Crystal record: Y2Sc5InN8 (Cmmm)

The starting structure is that of YSc3N4 (I4/mmm), with 1/6 of the Sc replaced by In in one ordered arrangement.

How was it computed?
r2SCAN: meta-GGA DFT (VASP), gave the structure
PBEsol: plane-wave DFT (Quantum ESPRESSO), relaxed for itself
PET-OMat-S: machine-learned potential, relaxed for itself

Computing times, on virtual CPUs of a shared server
Method | k-points | One run
r2SCAN (VASP) | 5×5×4 | not given
PBEsol (Quantum ESPRESSO) | 5×5×4 | 2.8 min on 8 CPUs
mBJ (VASP) | 5×5×4 | not given
PET-OMat-S | n/a | under 1 s on 1 CPU
One run is the wall time to compute the 16-atom cell from scratch, at fixed geometry with those k-points, plus any analysis of its bands, orbitals and charges, which differs between methods.

What does the calculation predict?
Method | Formation energy (eV/atom) | Bulk modulus (GPa) | Shear modulus (GPa)
r2SCAN | −1.819 | n/a | n/a
PBEsol | −1.697 | 195 | 135
PET-OMat-S | −1.585 | 176 | 121

r2SCAN in the program GPAW has no result, as it didn't converge within the allowed steps.

What is known of its stability?
At 0 K, PBEsol finds no imaginary vibration at the zone centre.

Where are the atoms?
data_Y2Sc5InN8
_symmetry_space_group_name_H-M 'Cmmm'
_symmetry_Int_Tables_number 65
_cell_length_a 6.579
_cell_length_b 9.224
_cell_length_c 6.581
_cell_angle_alpha 90
_cell_angle_beta 90
_cell_angle_gamma 90
loop_
_atom_site_label
_atom_site_fract_x
_atom_site_fract_y
_atom_site_fract_z
N1 0.2569 0 0.2425
N2 0 0.2553 0
N3 0 0.2472 0.5
Sc1 0.25 0.25 0.248
Sc2 0 0.5 0
Y1 0 0 0
Y2 0 0.5 0.5
In1 0 0 0.5

Y has 6 N at 2.32 to 2.35 Å; Sc has 6 N at 2.26 to 2.34 Å; In has 6 N at 2.28 to 2.39 Å.